Computed properties of CsKSeF6 (P312)

The starting structure is a calculated one from the Alexandria database (agm005101269).

Method
Structure relaxed by r2SCAN in our DFT code. Also run on that structure: the hybrid HSE06 (VASP). Relaxed separately: PBEsol (our DFT code) and the machine-learned potential PET-MAD-S 1.6+D3(BJ).

Computing times, on virtual CPUs of a shared Intel Xeon server
Method | k-points | One run
r2SCAN (our DFT code) | 5×5×4 | 2.6 min on 1 CPU
PBEsol (our DFT code) | 5×5×4 | 79 s on 1 CPU
LAK (VASP) | 5×5×4 | not given
r2SCAN0 (our DFT code) | 3×3×2 | 3.6 min on 1 CPU
HSE06 (VASP) | 3×3×2 | not given
HSE06+BSE (VASP) | 6×6×5 | not given
PET-MAD-S 1.6+D3(BJ) | n/a | 1.3 s on 1 CPU
One run is the wall time to compute the 9-atom cell from scratch, at fixed geometry with those k-points, plus any analysis of its bands, orbitals and charges, which differs between methods. The time of a method with +BSE in its name includes its semilocal bands and screening, but not the run whose gap it borrows.

Structure
The crystal is trigonal, P312 (No. 149), with a = 6.323 Å, c = 5.876 Å. Its sites are F 6l (0.6622, 0.0775, 0.311); K 1d (1/3, 2/3, 1/2); Se 1f (2/3, 1/3, 1/2); Cs 1a (0, 0, 0). Cs has 6 F at 3.03 Å; K has 6 F at 2.63 Å; Se has 6 F at 1.95 Å.

Properties
Band gap (eV): r2SCAN gives 4.91, HSE06 gives 5.85, PBEsol gives 4.57
Formation energy (eV/atom): r2SCAN gives −2.350, PBEsol gives −2.284, PET-MAD-S 1.6+D3(BJ) gives −2.385
Volume per atom (Å³): r2SCAN gives 22.61, PBEsol gives 22.42, PET-MAD-S 1.6+D3(BJ) gives 22.14
Bulk modulus (GPa): PBEsol gives 16, PET-MAD-S 1.6+D3(BJ) gives 16
Harmonic-mean electron mass (m_e): r2SCAN gives 2.337, PBEsol gives 2.416
Mean electronic permittivity: r2SCAN gives 2.04, PBEsol gives 2.11
Shear modulus (GPa): PBEsol gives 6, PET-MAD-S 1.6+D3(BJ) gives 4

In r2SCAN the gap is nearly direct; the valence edge is mainly F p and Se s; the conduction edge is mainly Se p and F p. Excitons were added by the Bethe-Salpeter equation (HSE06+BSE, in VASP), on PBEsol bands moved rigidly to the gap of HSE06. In tests, such excitons' binding energies lay up to 35% above those of published calculations. The ions are held still. In a polar crystal their screening weakens the real binding, at times severalfold if it is well under 1 eV. The equation's k-mesh and limited bands can put its refractive index 5% off, or 10% near the absorption edge. HSE06's gap is often 1 to 3 eV too narrow in a wide-gap crystal, and about 1 eV in a thin film, which puts the excitons too low by as much, and an index up to 15% too high. In HSE06+BSE, the lowest direct exciton's binding energy is 2.47 eV, the lowest bright exciton's energy is 3.40 eV and the mean refractive index at 589 nm is 1.59. The binding energy counts from the smallest direct gap, and that exciton is bright.

Stability
At 0 K, r2SCAN finds it unstable, with imaginary vibration at the zone centre (down to 48i cm⁻¹).